Relaxed structures: Zn

Biaxial strain was applied to pure Zn in the (11-20) plane. Positive strain is tensile. The atoms and the rest of the lattice relaxed, so that the only stress is the imposed one.

Zn (P63/mmc), relaxed in LDA (CP2K):
{"group": "P6_3/mmc", "cell": {"a": 2.563, "c": 4.848}, "sites": [["Zn", "2c", "1/3", "2/3", 0.25]]}

Zn (P63/mmc), +1.5% biaxial strain in the (11-20) plane, relaxed in PBEsol (our DFT code) (doubtful):
{"group": "Cmcm", "cell": {"a": 2.578, "b": 4.558, "c": 4.97}, "sites": [["Zn", "4c", 0, 0.3326, 0.25]]}

Zn (P63/mmc), +1.5% biaxial strain in the (11-20) plane, relaxed in r2SCAN (our DFT code):
{"group": "Cmcm", "cell": {"a": 2.583, "b": 4.562, "c": 5.068}, "sites": [["Zn", "4c", 0, 0.3328, 0.25]]}

Zn (P63/mmc), +1.5% biaxial strain in the (11-20) plane, relaxed in LDA (CP2K):
{"group": "Cmcm", "cell": {"a": 2.547, "b": 4.506, "c": 4.92}, "sites": [["Zn", "4c", 0, 0.3323, 0.25]]}

Zn (P63/mmc), +3% biaxial strain in the (11-20) plane, relaxed in PBEsol (our DFT code) (doubtful):
{"group": "Cmcm", "cell": {"a": 2.569, "b": 4.625, "c": 5.043}, "sites": [["Zn", "4c", 0, 0.3303, 0.25]]}

Zn (P63/mmc), +3% biaxial strain in the (11-20) plane, relaxed in r2SCAN (our DFT code):
{"group": "Cmcm", "cell": {"a": 2.575, "b": 4.629, "c": 5.143}, "sites": [["Zn", "4c", 0, 0.3315, 0.25]]}

Zn (P63/mmc), +3% biaxial strain in the (11-20) plane, relaxed in LDA (CP2K):
{"group": "Cmcm", "cell": {"a": 2.535, "b": 4.573, "c": 4.993}, "sites": [["Zn", "4c", 0, 0.3298, 0.25]]}

Zn (P63/mmc), +4.5% biaxial strain in the (11-20) plane, relaxed in PBEsol (our DFT code) (doubtful):
{"group": "Cmcm", "cell": {"a": 2.556, "b": 4.692, "c": 5.117}, "sites": [["Zn", "4c", 0, 0.3254, 0.25]]}

Zn (P63/mmc), +4.5% biaxial strain in the (11-20) plane, relaxed in r2SCAN (our DFT code):
{"group": "Cmcm", "cell": {"a": 2.56, "b": 4.697, "c": 5.218}, "sites": [["Zn", "4c", 0, 0.3292, 0.25]]}

Zn (P63/mmc), +4.5% biaxial strain in the (11-20) plane, relaxed in LDA (CP2K):
{"group": "Cmcm", "cell": {"a": 2.519, "b": 4.639, "c": 5.066}, "sites": [["Zn", "4c", 0, 0.3226, 0.25]]}

Zn (P63/mmc), +4.5% biaxial strain in the (11-20) plane, other dimensions held, relaxed in PBEsol (our DFT code) (doubtful):
{"group": "Cmcm", "cell": {"a": 2.592, "b": 4.692, "c": 5.117}, "sites": [["Zn", "4c", 0, 0.3267, 0.25]]}

Zn (P63/mmc), +4.5% biaxial strain in the (11-20) plane, other dimensions held, relaxed in r2SCAN (our DFT code):
{"group": "Cmcm", "cell": {"a": 2.595, "b": 4.697, "c": 5.218}, "sites": [["Zn", "4c", 0, 0.3296, 0.25]]}

Zn (P63/mmc), +4.5% biaxial strain in the (11-20) plane, other dimensions held, relaxed in LDA (CP2K):
{"group": "Cmcm", "cell": {"a": 2.563, "b": 4.639, "c": 5.066}, "sites": [["Zn", "4c", 0, 0.326, 0.25]]}
